Computed properties of AlWN3 (P21/m)

AlWN3 was derived from YWN3 (P21/m) by replacing Y by Al.

We optimised the atoms and lattice with plane-wave PBEsol in our DFT code, keeping the symmetry. We then ran the hybrid HSE06 (our DFT code) on the result. For comparison we relaxed it with the machine-learned potential PET-MAD-S 1.6 and r2SCAN (our DFT code).

Computing times, on virtual CPUs of a shared AMD EPYC server
Method | k-points | One run
PBEsol (our DFT code) | 5×7×4 | 21 s on 1 CPU
r2SCAN (our DFT code) | 5×7×4 | 22 s on 1 CPU
MS0 (VASP) | 5×7×4 | not given
DD-RSH-CAM (our DFT code) | 3×4×2 | 37 s on 1 CPU
HSE06 (our DFT code) | 3×5×3 | 48 s on 1 CPU
RPA@r2SCAN (VASP) | n/a | not given
PET-MAD-S 1.6 | n/a | under 1 s on 1 CPU
One run is the wall time to compute the 10-atom cell from scratch, at fixed geometry with those k-points, plus any analysis of its bands, orbitals and charges, which differs between methods. One run of DD-RSH-CAM (our DFT code) leaves out the run for its permittivity. Semilocal runs correct the energies, forces and stresses of HSE06 (our DFT code) for a coarse k-mesh, and a single run's time leaves them out. The RPA's time for a cell covers about twenty starts of its program, on the primitive cell and several k-meshes, which count as one run.

The cell's proportions changed by 64% as it relaxed. Spin-orbit coupling is left out of the properties listed below, though the crystal holds W. The HSE06 k-mesh is coarse, which can put its gap about 0.05 eV off.

Monoclinic, P21/m (No. 11), with a = 5.517 Å, b = 3.061 Å, c = 7.720 Å, β = 100.2°
N 2e (0.067, 1/4, 0.364), 2e (0.597, 1/4, 0.330), 2e (0.245, 3/4, 0.064)
Al 2e (0.180, 1/4, 0.616)
W 2e (0.287, 1/4, 0.202)

Al has 5 N at 1.93 to 2.07 Å; W has 4 N at 1.82 to 1.89 Å.

At 0 K, PBEsol finds no imaginary vibration at the zone centre. The RPA's numerical error is about 5 meV per atom in a crystal with a clear gap and 15 in one without, or at times three times that, so it doesn't resolve smaller differences. In RPA@r2SCAN (VASP), at the PBEsol geometry and so with some strain energy, this crystal's formation energy from the elements is −0.511 eV/atom.

Property | PBEsol | HSE06 | PET-MAD-S 1.6 | r2SCAN
Band gap (eV) | 1.62 | 2.59 | n/a | 1.99
Formation energy (eV/atom) | −0.596 | n/a | −0.724 | −0.699
Volume per atom (Å³) | 12.83 | n/a | 13.11 | 13.02
Mean static permittivity | 14.4 | n/a | n/a | 13.4
Bulk modulus (GPa) | 55 | n/a | 62 | 61
Harmonic-mean electron mass (m_e) | 0.640 | 0.634 | n/a | 0.636
Harmonic-mean hole mass (m_e) | n/a | n/a | n/a | 1.13
Mean electronic permittivity | 7.10 | n/a | n/a | 6.28
Shear modulus (GPa) | 37 | n/a | 36 | 40

In PBEsol the gap is indirect; the valence edge is mainly N p; the conduction edge is mainly W d.